Relaxed structures from a DFT study of interstitial C in LiNbO3 (R3c)

They can include metastable forms and reference structures, such as a clean host or a free molecule. Learned potentials proposed many of the starting structures, and made any amorphous part.

A periodic cell (CLi16Nb16O48, charge +2), relaxed in r2SCAN:
81
Lattice="-5.1376 -8.8986 0 -10.2753 0 0 -5.1376 -2.9662 -9.2559" pbc="T T T"
Nb -17.982 -10.382 -8.597
Nb -12.874 -10.289 -8.558
Nb -10.344 -6.011 -8.558
Nb -15.315 -5.947 -8.556
O -6.895 -5.949 -7.869
O -9.414 -4.404 -7.862
O -6.818 -3.001 -7.874
O -9.399 -10.606 -7.732
O -17.326 -8.811 -7.729
O -11.813 -2.84 -7.727
O -14.508 -10.503 -7.639
O -12.134 -8.825 -7.608
O -14.419 -7.324 -7.604
O -9.342 -7.314 -7.639
O -11.978 -6.09 -7.599
O -14.684 -4.433 -7.634
Li -15.466 -8.911 -6.952
Li -10.238 -8.944 -6.947
Li -12.827 -4.393 -6.941
Li -7.709 -4.452 -6.704
Nb -7.725 -7.386 -6.291
Nb -10.239 -2.969 -6.295
Nb -5.157 -2.995 -6.285
Nb -12.846 -7.418 -6.197
O -16.07 -10.342 -5.419
O -10.928 -10.341 -5.39
O -8.697 -8.752 -5.425
O -16.342 -7.622 -5.382
O -8.385 -5.855 -5.387
O -11.274 -4.28 -5.377
O -6.155 -4.339 -5.39
O -13.766 -3.155 -5.418
O -8.583 -3.166 -5.386
O -13.835 -8.78 -5.291
O -11.17 -7.6 -5.288
O -13.523 -5.876 -5.285
Li -17.986 -10.387 -5.047
Li -5.183 -5.965 -4.629
Li -10.281 -5.875 -4.631
Li -7.658 -1.504 -4.628
Nb -15.4 -8.953 -3.958
Nb -10.232 -8.859 -3.952
Nb -12.893 -4.434 -3.952
Nb -7.707 -4.449 -3.892
O -6.917 -9.309 -3.107
O -9.576 -7.344 -3.055
O -4.269 -4.624 -3.058
O -12.304 -2.702 -3.105
O -9.273 -1.384 -3.059
O -3.887 -1.34 -3.116
O -11.864 -9.138 -3.045
O -14.823 -7.404 -3.043
O -6.745 -5.844 -3.047
O -11.85 -5.713 -3.037
O -9.398 -4.593 -3.048
O -6.982 -2.921 -3.045
C -2.568 -1.485 -2.623
Li -7.712 -7.552 -2.274
Li -12.846 -7.42 -2.316
Li -10.383 -2.887 -2.271
Li -5.023 -2.915 -2.271
Nb -10.265 -5.895 -1.62
Nb -5.176 -5.941 -1.627
Nb -7.684 -1.514 -1.623
O -13.487 -8.848 -0.776
O -11.286 -7.258 -0.774
O -13.77 -6.147 -0.769
O -8.509 -8.706 -0.706
O -6.161 -7.294 -0.74
O -8.599 -6.065 -0.694
O -10.946 -4.378 -0.726
O -5.866 -4.413 -0.698
O -3.624 -3.01 -0.705
O -8.661 -2.877 -0.701
O -6.022 -1.687 -0.732
O -10.995 -1.64 -0.707
Nb -2.572 -1.483 -0.316
Li -10.362 -8.861 -0.07
Li -15.34 -8.846 -0.076
Li -12.838 -4.543 -0.065
Li -7.71 -4.452 -0.017

A periodic cell (CLi16Nb16O48, charge +4), relaxed in r2SCAN:
81
Lattice="-5.1376 -8.8986 0 -10.2753 0 0 -5.1376 -2.9662 -9.2559" pbc="T T T"
Li -10.202 -3.013 -9.233
Nb -17.846 -10.353 -8.636
Nb -15.474 -6.039 -8.626
Nb -12.825 -10.38 -8.519
Nb -10.286 -5.9 -8.544
O -9.355 -10.379 -7.657
O -12.155 -8.856 -7.652
O -17.233 -8.82 -7.665
O -14.401 -7.293 -7.702
O -9.218 -7.253 -7.7
O -14.588 -4.438 -7.722
O -9.631 -4.354 -7.671
O -14.494 -10.59 -7.632
O -11.922 -6.153 -7.631
O -6.744 -6.04 -7.559
O -11.894 -2.816 -7.639
O -6.639 -2.844 -7.613
Li -7.76 -4.408 -7.124
Li -10.299 -8.704 -7.036
Li -15.339 -8.931 -6.923
Li -12.691 -4.531 -6.883
Nb -4.8 -2.97 -6.699
Nb -7.697 -7.548 -6.296
Nb -12.894 -7.419 -6.249
Nb -10.277 -2.946 -6.203
O -8.767 -8.818 -5.376
O -13.938 -8.75 -5.389
O -11.209 -7.773 -5.352
O -8.508 -5.941 -5.368
O -11.277 -4.329 -5.359
O -13.724 -3.156 -5.389
O -16.116 -10.318 -5.341
O -16.371 -7.549 -5.299
O -13.504 -5.881 -5.34
O -8.601 -3.183 -5.282
O -6.057 -4.012 -5.128
O -5.873 -1.807 -5.054
Li -10.527 -6.028 -4.763
Li -13.104 -10.231 -4.61
Li -2.58 -1.509 -4.585
Li -15.346 -5.967 -4.529
C -6.214 -2.894 -4.459
Nb -7.993 -4.752 -4.013
Nb -15.461 -8.87 -3.916
Nb -12.836 -4.427 -3.9
Nb -10.236 -8.818 -3.84
O -6.796 -2.948 -3.321
O -9.228 -1.326 -3.063
O -11.939 -9.089 -3.025
O -6.829 -9.074 -3.012
O -14.771 -7.339 -3.035
O -9.545 -7.298 -3.015
O -11.831 -5.814 -3.049
O -6.772 -5.775 -3.042
O -4.25 -4.624 -3.04
O -12.164 -2.895 -3.034
O -4.151 -1.348 -3.017
O -9.464 -4.553 -2.93
Li -12.885 -7.36 -2.449
Li -10.28 -2.845 -2.34
Li -7.665 -7.438 -2.218
Li -5.007 -2.973 -2.129
Nb -10.288 -5.928 -1.584
Nb -5.137 -5.898 -1.593
Nb -2.58 -1.476 -1.601
Nb -7.746 -1.392 -1.564
O -8.688 -2.852 -0.812
O -6.05 -1.681 -0.751
O -8.358 -8.842 -0.688
O -11.259 -7.361 -0.735
O -6.17 -7.258 -0.74
O -13.736 -6.124 -0.734
O -8.658 -6.114 -0.676
O -11.043 -4.426 -0.658
O -5.822 -4.367 -0.728
O -3.574 -2.833 -0.723
O -11.155 -1.692 -0.729
O -13.583 -8.838 -0.649
Li -15.507 -8.886 -0.381
Li -2.69 -4.437 -0.057
Li -7.697 -4.426 -0.011

A periodic cell (CLi16Nb16O48), relaxed in r2SCAN:
81
Lattice="-5.1376 -8.8986 0 -10.2753 0 0 -5.1376 -2.9662 -9.2559" pbc="T T T"
Li -10.322 -11.791 -9.211
Li -15.455 -11.717 -9.21
Li -13.014 -7.414 -9.131
Nb -12.793 -10.362 -8.561
Nb -18.037 -10.323 -8.584
Nb -15.433 -5.9 -8.541
Nb -10.27 -5.842 -8.536
O -17.323 -8.769 -7.758
O -12.149 -8.821 -7.667
O -14.415 -7.269 -7.675
O -9.307 -7.27 -7.724
O -11.862 -2.741 -7.68
O -14.497 -10.59 -7.648
O -9.417 -10.543 -7.646
O -11.935 -6.097 -7.644
O -6.806 -6.051 -7.622
O -14.732 -4.385 -7.626
O -9.539 -4.4 -7.609
O -6.712 -2.845 -7.643
Li -15.428 -8.889 -7.001
Li -10.265 -8.879 -6.976
Li -12.806 -4.373 -6.974
Li -7.684 -4.449 -6.784
Nb -7.703 -7.44 -6.271
Nb -12.826 -7.402 -6.234
Nb -5.136 -2.954 -6.207
Nb -10.176 -2.948 -6.207
O -16.277 -7.707 -5.468
O -13.806 -8.795 -5.373
O -8.715 -8.795 -5.391
O -13.535 -5.878 -5.377
O -11.271 -4.334 -5.414
O -16.085 -10.353 -5.322
O -10.989 -10.333 -5.327
O -11.156 -7.58 -5.334
O -8.392 -5.932 -5.343
O -13.724 -3.108 -5.347
O -6.101 -4.304 -5.232
O -8.588 -3.195 -5.24
Li -15.402 -6.016 -4.868
Li -12.853 -10.381 -4.649
Li -7.707 -10.362 -4.632
Li -10.241 -5.881 -4.623
Nb -12.761 -4.436 -3.984
Nb -15.378 -8.956 -3.949
Nb -10.262 -8.872 -3.935
Nb -7.567 -4.729 -3.777
O -6.701 -6.387 -3.367
O -14.637 -7.423 -3.068
O -11.837 -5.82 -3.081
O -4.181 -4.672 -3.102
O -9.192 -1.409 -3.082
O -4.057 -1.31 -3.083
O -11.93 -9.141 -3.022
O -6.743 -9.15 -3.013
O -9.596 -7.389 -2.997
O -9.402 -4.682 -3.041
O -12.142 -2.939 -3.006
O -6.683 -2.99 -2.703
Li -4.778 -2.921 -2.512
Li -7.748 -7.58 -2.28
Li -12.825 -7.339 -2.283
Li -10.187 -2.998 -2.334
C -6.678 -4.208 -2
Nb -5.223 -5.986 -1.907
Nb -10.289 -5.877 -1.621
Nb -2.545 -1.476 -1.592
Nb -7.707 -1.378 -1.535
O -11.356 -7.254 -0.784
O -6.225 -7.236 -0.766
O -13.88 -6.096 -0.769
O -6.105 -4.287 -0.781
O -3.647 -2.852 -0.804
O -8.398 -8.852 -0.725
O -13.635 -8.808 -0.699
O -10.985 -4.347 -0.721
O -8.698 -2.803 -0.731
O -11.166 -1.622 -0.686
O -8.682 -6.112 -0.645
O -6.075 -1.522 -0.574
Li -2.666 -4.492 -0.092

A periodic cell (CLi16Nb16O48, charge +1, atomic moments summing to 0.8 μB), relaxed in r2SCAN:
81
Lattice="-5.1376 -8.8986 0 -10.2753 0 0 -5.1376 -2.9662 -9.2559" pbc="T T T"
Li -10.333 -11.8 -9.199
Li -15.438 -11.731 -9.215
Li -13.01 -7.415 -9.1
Nb -18.021 -10.351 -8.55
Nb -12.825 -10.362 -8.543
Nb -15.43 -5.896 -8.541
Nb -10.258 -5.829 -8.532
O -17.319 -8.779 -7.758
O -12.152 -8.82 -7.674
O -14.414 -7.266 -7.672
O -9.303 -7.267 -7.733
O -11.928 -6.114 -7.663
O -11.866 -2.766 -7.658
O -6.713 -2.834 -7.654
O -14.511 -10.583 -7.641
O -9.416 -10.537 -7.641
O -6.805 -6.06 -7.63
O -14.732 -4.38 -7.629
O -9.533 -4.388 -7.602
Li -15.42 -8.879 -7
Li -10.271 -8.868 -6.976
Li -12.814 -4.406 -6.96
Li -7.672 -4.445 -6.824
Nb -7.697 -7.452 -6.282
Nb -12.833 -7.407 -6.231
Nb -10.185 -2.966 -6.19
Nb -5.137 -2.944 -6.212
O -16.278 -7.714 -5.472
O -13.811 -8.8 -5.377
O -8.718 -8.789 -5.394
O -13.534 -5.877 -5.373
O -11.275 -4.334 -5.39
O -16.095 -10.358 -5.313
O -10.987 -10.335 -5.318
O -11.161 -7.585 -5.335
O -8.396 -5.929 -5.35
O -6.132 -4.303 -5.264
O -13.742 -3.118 -5.331
O -8.59 -3.19 -5.238
Li -15.414 -6.003 -4.872
Li -12.852 -10.369 -4.652
Li -7.723 -10.365 -4.62
Li -10.26 -5.905 -4.625
Nb -15.386 -8.979 -3.963
Nb -12.79 -4.443 -3.963
Nb -10.266 -8.867 -3.935
Nb -7.599 -4.736 -3.844
O -6.671 -6.358 -3.39
O -14.608 -7.44 -3.06
O -11.833 -5.81 -3.065
O -4.229 -4.658 -3.092
O -9.196 -1.408 -3.077
O -4.053 -1.296 -3.081
O -11.928 -9.148 -3.014
O -6.738 -9.141 -3.008
O -9.603 -7.368 -3.008
O -9.348 -4.669 -3.037
O -12.16 -2.942 -3
O -6.718 -3.008 -2.71
Li -4.763 -2.903 -2.511
Li -7.744 -7.555 -2.297
Li -12.785 -7.363 -2.297
Li -10.197 -2.994 -2.324
C -6.678 -4.164 -2.011
Nb -5.162 -6.071 -1.89
Nb -10.293 -5.896 -1.601
Nb -2.544 -1.468 -1.587
Nb -7.722 -1.356 -1.521
O -11.344 -7.262 -0.764
O -6.212 -7.226 -0.771
O -13.87 -6.103 -0.773
O -6.092 -4.267 -0.842
O -3.654 -2.842 -0.801
O -13.641 -8.785 -0.694
O -8.392 -8.839 -0.722
O -8.664 -6.103 -0.655
O -10.971 -4.35 -0.732
O -8.688 -2.804 -0.731
O -11.163 -1.625 -0.691
O -6.086 -1.52 -0.577
Li -2.656 -4.479 -0.091

A periodic cell (CLi16Nb16O48, charge +3, atomic moments summing to 0.9 μB), relaxed in r2SCAN:
81
Lattice="-5.1376 -8.8986 0 -10.2753 0 0 -5.1376 -2.9662 -9.2559" pbc="T T T"
Nb -7.729 -4.454 -9.203
Nb -17.986 -10.38 -8.638
Nb -12.85 -10.254 -8.583
Nb -10.379 -6.069 -8.601
Nb -15.29 -5.955 -8.554
O -6.884 -5.929 -7.751
O -9.375 -4.423 -7.757
O -6.844 -3.007 -7.756
O -9.368 -10.621 -7.694
O -14.499 -10.541 -7.66
O -17.353 -8.848 -7.677
O -11.826 -2.805 -7.687
O -12.117 -8.832 -7.576
O -14.43 -7.349 -7.592
O -9.308 -7.293 -7.643
O -11.984 -6.053 -7.586
O -14.714 -4.431 -7.628
Li -15.49 -8.953 -7.02
Li -10.201 -8.954 -6.997
Li -12.825 -4.354 -6.987
Li -7.705 -4.458 -6.521
Nb -12.83 -7.402 -6.273
Nb -7.72 -7.364 -6.255
Nb -10.198 -2.997 -6.302
Nb -5.187 -2.995 -6.255
Li -17.958 -10.393 -5.772
O -16.044 -10.333 -5.434
O -10.934 -10.327 -5.388
O -8.698 -8.764 -5.419
O -16.331 -7.627 -5.382
O -11.285 -4.27 -5.376
O -13.766 -3.152 -5.418
O -11.138 -7.541 -5.299
O -13.587 -5.888 -5.282
O -8.384 -5.863 -5.31
O -6.151 -4.332 -5.312
O -8.583 -3.166 -5.314
O -13.748 -8.756 -5.209
Li -5.228 -5.987 -4.616
Li -10.273 -5.808 -4.624
Li -7.613 -1.533 -4.606
Nb -15.294 -8.992 -4.06
Nb -10.276 -8.761 -4.028
Nb -12.94 -4.52 -4.05
Nb -7.713 -4.441 -3.816
O -7 -9.302 -3.162
O -12.286 -2.644 -3.166
C -2.582 -1.481 -3.17
O -3.882 -1.399 -3.186
O -11.836 -9.156 -3.036
O -14.887 -7.418 -3.003
O -9.573 -7.359 -3.01
O -6.777 -5.85 -2.988
O -11.846 -5.694 -3.036
O -9.414 -4.579 -2.997
O -4.265 -4.626 -3.014
O -6.962 -2.919 -2.987
O -9.279 -1.393 -3.015
Li -7.707 -7.597 -2.279
Li -12.858 -7.425 -2.328
Li -4.97 -2.905 -2.292
Li -10.437 -2.848 -2.273
Nb -5.139 -5.974 -1.677
Nb -10.297 -5.88 -1.613
Nb -7.665 -1.501 -1.609
O -13.507 -8.85 -0.78
O -11.286 -7.273 -0.781
O -13.749 -6.146 -0.767
O -8.427 -8.814 -0.68
O -6.162 -7.28 -0.667
O -8.627 -6.084 -0.668
O -10.973 -4.384 -0.675
O -5.855 -4.411 -0.673
O -8.677 -2.857 -0.674
O -3.571 -2.905 -0.683
O -11.126 -1.656 -0.652
O -6.016 -1.655 -0.682
Li -15.354 -8.856 -0.094
Li -10.34 -8.839 -0.062
Li -12.866 -4.537 -0.06
Li -7.715 -4.458 -0.098

A periodic cell (CLi16Nb16O48, charge +4), relaxed in r2SCAN:
81
Lattice="-5.1376 -8.8986 0 -10.2753 0 0 -5.1376 -2.9662 -9.2559" pbc="T T T"
Li -7.732 -7.403 -9.163
Li -10.358 -2.989 -9.232
Nb -15.496 -5.687 -8.714
Nb -12.867 -10.768 -8.646
Nb -17.935 -10.367 -8.515
C -13.588 -8.252 -8.453
Nb -10.32 -5.942 -8.486
O -12.538 -8.694 -7.815
O -14.333 -7.416 -7.842
O -9.381 -10.609 -7.656
O -6.734 -6.146 -7.658
O -14.469 -10.557 -7.649
O -17.29 -8.845 -7.605
O -9.272 -7.285 -7.641
O -14.678 -4.429 -7.604
O -9.582 -4.393 -7.642
O -6.703 -2.973 -7.601
O -11.821 -2.833 -7.629
O -11.948 -6.113 -7.523
Li -12.812 -4.418 -7.003
Li -10.076 -8.922 -6.866
Li -7.722 -4.55 -6.903
Li -15.489 -9.007 -6.769
Nb -7.661 -7.398 -6.229
Nb -10.26 -2.986 -6.21
Nb -5.104 -2.917 -6.19
Nb -12.767 -7.286 -6.032
O -10.953 -10.284 -5.372
O -8.358 -5.85 -5.362
O -16.039 -10.312 -5.339
O -13.806 -8.7 -5.349
O -8.707 -8.738 -5.316
O -16.286 -7.593 -5.325
O -13.603 -5.809 -5.28
O -11.254 -4.321 -5.29
O -6.064 -4.322 -5.299
O -13.694 -3.07 -5.282
O -8.581 -3.133 -5.304
O -11.111 -7.538 -5.245
Li -17.907 -10.27 -4.738
Li -10.189 -5.856 -4.669
Li -12.845 -10.323 -4.627
Li -5.164 -5.949 -4.549
Nb -7.641 -4.426 -4.001
Nb -15.4 -8.885 -3.889
Nb -10.206 -8.855 -3.856
Nb -12.91 -4.346 -3.945
O -11.911 -9.087 -3.028
O -6.811 -9.092 -3.046
O -14.766 -7.327 -2.977
O -11.912 -5.821 -3.024
O -4.209 -4.588 -2.961
O -12.061 -2.923 -2.964
O -4.135 -1.415 -3.019
O -9.234 -1.326 -3.043
O -9.547 -7.381 -2.89
O -6.713 -5.753 -2.945
O -9.288 -4.711 -2.938
O -7.051 -2.968 -2.922
Li -7.625 -7.428 -2.526
Li -10.12 -2.966 -2.461
Li -12.914 -7.445 -2.28
Li -5.184 -2.97 -2.232
Nb -10.521 -5.843 -1.723
Nb -2.612 -1.593 -1.714
Nb -5.114 -5.919 -1.552
Nb -7.678 -1.404 -1.602
Li -7.64 -4.281 -1.327
O -8.466 -8.858 -0.758
O -8.748 -2.8 -0.766
O -13.501 -8.784 -0.714
O -11.23 -7.262 -0.673
O -13.738 -6.102 -0.662
O -5.807 -4.356 -0.707
O -11.007 -4.335 -0.732
O -3.537 -2.817 -0.675
O -6.05 -1.677 -0.666
O -11.197 -1.492 -0.662
O -6.207 -7.219 -0.601
O -8.665 -5.788 -0.371
Li -15.308 -8.748 -0.008

A periodic cell (CLi16Nb16O48, charge +1, atomic moments summing to 0.8 μB), relaxed in r2SCAN:
81
Lattice="-5.1376 -8.8986 0 -10.2753 0 0 -5.1376 -2.9662 -9.2559" pbc="T T T"
Li -12.786 -7.344 -9.189
Nb -17.958 -10.344 -8.561
Nb -15.432 -5.891 -8.559
Nb -12.831 -10.316 -8.524
Nb -10.238 -5.924 -8.529
O -14.529 -10.542 -7.708
O -9.39 -10.519 -7.715
O -17.283 -8.817 -7.667
O -6.833 -6.088 -7.698
O -14.766 -4.323 -7.693
O -11.85 -2.823 -7.706
O -12.165 -8.822 -7.586
O -9.279 -7.301 -7.648
O -14.498 -7.238 -7.605
O -11.908 -6.139 -7.62
O -9.583 -4.377 -7.649
O -6.749 -2.827 -7.626
Li -12.855 -4.471 -7.083
Li -10.244 -8.886 -6.961
Li -15.409 -8.893 -6.915
Li -7.736 -4.46 -6.929
Nb -10.275 -2.923 -6.255
Nb -5.217 -2.879 -6.313
Nb -7.686 -7.401 -6.242
Nb -12.954 -7.323 -6.216
O -13.738 -5.588 -5.525
O -16.113 -10.298 -5.381
O -10.949 -10.213 -5.387
O -13.899 -8.824 -5.362
O -8.298 -5.805 -5.39
O -11.311 -4.264 -5.391
O -13.756 -2.902 -5.351
O -8.694 -8.734 -5.322
O -16.32 -7.578 -5.327
O -6.104 -4.229 -5.317
O -8.624 -3.123 -5.327
O -10.917 -7.34 -5.139
Li -10.066 -5.601 -4.739
Li -12.84 -10.34 -4.621
Li -7.626 -10.231 -4.632
Li -5.181 -5.907 -4.64
C -12.011 -6.891 -4.475
Nb -13.048 -4.219 -4.149
Nb -15.35 -8.903 -3.941
Nb -7.661 -4.414 -3.916
Nb -10.175 -8.963 -3.842
O -11.915 -6.064 -3.47
O -6.802 -9.147 -3.068
O -9.405 -4.676 -3.102
O -11.897 -9.08 -3.034
O -14.745 -7.355 -3.018
O -6.713 -5.794 -3.03
O -4.256 -4.609 -3.041
O -12.138 -3.001 -3.006
O -6.998 -2.891 -3.019
O -4.11 -1.452 -3.012
O -9.257 -1.372 -3.019
O -9.512 -7.434 -2.903
Li -10.281 -3.007 -2.354
Li -7.596 -7.485 -2.326
Li -12.92 -7.501 -2.205
Li -5.136 -2.976 -2.205
Nb -10.163 -5.93 -1.606
Nb -5.126 -5.912 -1.603
Nb -7.697 -1.489 -1.587
Nb -2.521 -1.479 -1.591
O -11.284 -7.236 -0.784
O -13.711 -6.089 -0.76
O -10.936 -4.388 -0.789
O -13.508 -8.817 -0.744
O -8.34 -8.833 -0.719
O -6.14 -7.263 -0.706
O -8.573 -6.024 -0.655
O -5.804 -4.376 -0.715
O -8.658 -2.845 -0.681
O -3.538 -2.834 -0.702
O -6.021 -1.658 -0.701
O -11.115 -1.637 -0.739
Li -15.366 -8.872 -0.052
Li -10.251 -8.885 -0.01
Li -12.808 -4.433 -0.042

A periodic cell (CLi16Nb16O48, charge +1, atomic moments summing to 0.8 μB), relaxed in r2SCAN:
81
Lattice="-5.1376 -8.8986 0 -10.2753 0 0 -5.1376 -2.9662 -9.2559" pbc="T T T"
Li -13.001 -7.412 -9.165
Li -5.156 -2.973 -9.182
Nb -12.851 -10.382 -8.562
Nb -10.248 -5.856 -8.556
Nb -18.001 -10.38 -8.536
Nb -15.445 -5.922 -8.529
O -11.957 -6.163 -7.757
O -14.532 -10.594 -7.663
O -9.405 -10.574 -7.669
O -17.302 -8.839 -7.678
O -12.168 -8.836 -7.711
O -14.444 -7.305 -7.684
O -9.327 -7.299 -7.738
O -6.874 -6.106 -7.655
O -11.854 -2.831 -7.671
O -6.733 -2.836 -7.672
O -14.772 -4.398 -7.621
O -9.545 -4.426 -7.604
Li -15.411 -8.898 -7.001
Li -10.28 -8.904 -6.966
Li -12.854 -4.455 -6.973
Li -7.656 -4.444 -6.888
Nb -12.846 -7.414 -6.262
Nb -7.706 -7.435 -6.256
Nb -10.246 -2.98 -6.227
Nb -5.161 -2.96 -6.21
O -10.995 -10.31 -5.363
O -13.847 -8.798 -5.399
O -8.734 -8.797 -5.4
O -16.315 -7.644 -5.363
O -11.184 -7.589 -5.366
O -13.534 -5.876 -5.416
O -11.285 -4.348 -5.404
O -16.13 -10.351 -5.34
O -8.413 -5.953 -5.287
O -6.189 -4.299 -5.334
O -13.766 -3.139 -5.333
O -8.618 -3.147 -5.281
Li -12.839 -10.344 -4.682
Li -5.176 -5.906 -4.748
Li -10.303 -5.944 -4.616
Li -2.633 -1.493 -4.632
Nb -15.409 -9.013 -3.995
Nb -12.814 -4.464 -3.959
Nb -10.275 -8.883 -3.949
Nb -7.747 -4.568 -3.88
O -6.629 -6.031 -3.206
O -11.871 -5.849 -3.072
O -4.23 -4.715 -3.11
O -9.493 -4.634 -3.104
O -9.22 -1.43 -3.093
O -4.091 -1.323 -3.087
O -11.949 -9.113 -3.043
O -6.757 -9.105 -3.017
O -14.607 -7.473 -3.043
O -9.612 -7.36 -3.04
O -12.187 -2.937 -3.019
O -6.642 -2.902 -2.94
Li -7.737 -7.439 -2.351
Li -4.765 -2.994 -2.438
Li -12.732 -7.456 -2.33
Li -10.292 -2.983 -2.271
C -6.972 -3.883 -2.028
Nb -5.068 -6.173 -1.815
Nb -10.308 -5.907 -1.617
Nb -2.573 -1.453 -1.608
Nb -7.711 -1.43 -1.579
O -6.058 -4.309 -1.155
O -11.334 -7.271 -0.757
O -6.159 -7.296 -0.751
O -3.646 -2.853 -0.795
O -13.564 -8.814 -0.724
O -8.43 -8.833 -0.737
O -13.825 -6.065 -0.698
O -8.645 -6.111 -0.725
O -10.996 -4.378 -0.729
O -8.835 -2.738 -0.685
O -11.23 -1.634 -0.676
O -6.074 -1.583 -0.633
Li -10.314 -8.799 -0.021
Li -2.621 -4.439 -0.013

A periodic cell (CLi16Nb16O48), relaxed in r2SCAN:
81
Lattice="-5.1376 -8.8986 0 -10.2753 0 0 -5.1376 -2.9662 -9.2559" pbc="T T T"
Li -15.261 -11.732 -9.232
Li -12.834 -7.369 -9.229
Li -5.177 -2.984 -9.211
Nb -17.971 -10.372 -8.557
Nb -10.214 -5.978 -8.57
Nb -15.458 -5.86 -8.562
Nb -12.808 -10.355 -8.514
O -11.918 -6.037 -7.752
O -9.598 -4.344 -7.784
O -14.515 -10.511 -7.664
O -9.346 -10.534 -7.66
O -17.304 -8.821 -7.654
O -12.104 -8.746 -7.671
O -14.416 -7.24 -7.685
O -14.736 -4.341 -7.673
O -11.842 -2.847 -7.701
O -9.328 -7.309 -7.61
O -6.82 -6.118 -7.647
O -6.699 -2.789 -7.576
Li -15.385 -8.855 -6.998
Li -12.859 -4.443 -6.959
Li -7.7 -4.427 -6.968
Li -10.31 -8.923 -6.856
Nb -12.855 -7.406 -6.271
Nb -10.27 -2.961 -6.274
Nb -7.737 -7.441 -6.221
Nb -5.117 -2.943 -6.199
O -16.093 -10.316 -5.384
O -10.922 -10.28 -5.353
O -13.876 -8.736 -5.366
O -8.404 -5.861 -5.385
O -13.507 -5.824 -5.409
O -11.233 -4.326 -5.374
O -8.593 -3.151 -5.42
O -13.69 -3.119 -5.377
O -8.688 -8.776 -5.29
O -16.317 -7.558 -5.329
O -11.223 -7.554 -5.291
O -6.099 -4.312 -5.324
Li -12.814 -10.348 -4.734
Li -12.8 -1.51 -4.705
Li -15.367 -5.88 -4.639
Li -10.284 -5.942 -4.611
Nb -15.503 -8.855 -3.97
Nb -12.809 -4.452 -3.953
Nb -7.742 -4.476 -3.953
Nb -10.329 -8.848 -3.839
O -12.122 -9.042 -3.174
O -6.912 -9.095 -3.117
O -9.53 -7.264 -3.093
O -4.225 -4.691 -3.104
O -9.405 -4.576 -3.058
O -12.18 -2.896 -3.054
O -7.11 -2.882 -3.126
O -4.352 -1.747 -3.076
O -14.769 -7.392 -3.012
O -11.833 -5.798 -3.041
O -6.721 -5.774 -3.009
O -9.393 -1.383 -3.029
Li -5.353 -3.273 -2.457
Li -12.832 -7.38 -2.336
Li -10.393 -2.985 -2.276
Li -7.711 -7.368 -2.24
C -4.819 -0.984 -1.955
Nb -7.889 -1.442 -1.779
Nb -2.688 -1.491 -1.658
Nb -10.228 -5.913 -1.61
Nb -5.09 -5.928 -1.6
O -5.816 -1.554 -1.172
O -5.793 -4.318 -0.796
O -13.494 -8.825 -0.746
O -8.097 -8.67 -0.655
O -11.22 -7.271 -0.725
O -13.675 -6.082 -0.745
O -8.56 -6.055 -0.723
O -10.914 -4.365 -0.74
O -3.481 -2.914 -0.667
O -8.624 -2.793 -0.708
O -11.206 -1.667 -0.683
O -6.003 -7.214 -0.624
Li -12.743 -4.465 -0.018

A periodic cell (CLi16Nb16O48), relaxed in r2SCAN:
81
Lattice="-5.1376 -8.8986 0 -10.2753 0 0 -5.1376 -2.9662 -9.2559" pbc="T T T"
Li -12.825 -7.326 -9.161
Nb -17.961 -10.349 -8.577
Nb -15.406 -5.881 -8.577
Nb -12.808 -10.305 -8.531
Nb -10.261 -5.916 -8.509
O -14.52 -10.522 -7.697
O -9.37 -10.528 -7.685
O -17.263 -8.835 -7.673
O -9.256 -7.306 -7.689
O -11.945 -6.132 -7.657
O -6.829 -6.112 -7.712
O -14.763 -4.341 -7.664
O -11.828 -2.811 -7.721
O -12.137 -8.818 -7.59
O -14.461 -7.226 -7.604
O -9.57 -4.388 -7.623
O -6.734 -2.816 -7.636
Li -10.208 -8.872 -7.003
Li -12.825 -4.453 -7.042
Li -15.383 -8.842 -6.92
Li -7.705 -4.473 -6.943
Nb -7.669 -7.396 -6.262
Nb -10.245 -2.873 -6.263
Nb -5.2 -2.866 -6.276
Nb -12.893 -7.353 -6.147
O -13.62 -5.703 -5.481
O -16.136 -10.291 -5.361
O -10.981 -10.201 -5.406
O -13.875 -8.839 -5.41
O -8.71 -8.723 -5.37
O -10.92 -7.199 -5.398
O -8.313 -5.823 -5.401
O -11.313 -4.223 -5.431
O -16.291 -7.575 -5.346
O -6.106 -4.239 -5.321
O -8.614 -3.114 -5.312
O -13.762 -2.995 -5.324
Li -10.105 -5.562 -4.767
Li -5.148 -5.911 -4.651
Li -12.851 -10.359 -4.564
Li -7.734 -10.227 -4.585
C -11.827 -7.166 -4.255
Nb -12.939 -4.268 -4.089
Nb -10.307 -8.743 -3.963
Nb -15.382 -8.906 -3.92
Nb -7.671 -4.451 -3.908
O -11.824 -6.013 -3.488
O -6.69 -5.837 -3.052
O -9.418 -4.647 -3.099
O -4.216 -4.633 -3.053
O -6.79 -9.092 -3.046
O -14.709 -7.373 -3.025
O -9.471 -7.349 -2.969
O -12.149 -2.959 -3.007
O -9.287 -1.379 -3.028
O -4.135 -1.284 -2.996
O -11.916 -9.377 -2.949
O -7.014 -3.021 -2.924
Li -12.863 -7.575 -2.263
Li -7.617 -7.452 -2.324
Li -10.287 -2.958 -2.276
Li -5.117 -2.883 -2.275
Nb -10.185 -5.916 -1.617
Nb -5.118 -5.897 -1.613
Nb -7.691 -1.484 -1.571
Nb -2.635 -1.436 -1.617
O -11.293 -7.271 -0.832
O -10.995 -4.419 -0.797
O -13.545 -8.83 -0.712
O -8.373 -8.791 -0.698
O -6.14 -7.258 -0.711
O -13.717 -6.084 -0.747
O -8.594 -6.017 -0.653
O -5.807 -4.396 -0.71
O -8.741 -2.895 -0.724
O -3.588 -2.825 -0.727
O -11.194 -1.651 -0.731
O -6.055 -1.666 -0.619
Li -15.423 -8.897 -0.058
Li -10.274 -8.867 -0.024
Li -2.563 -4.394 -0.013
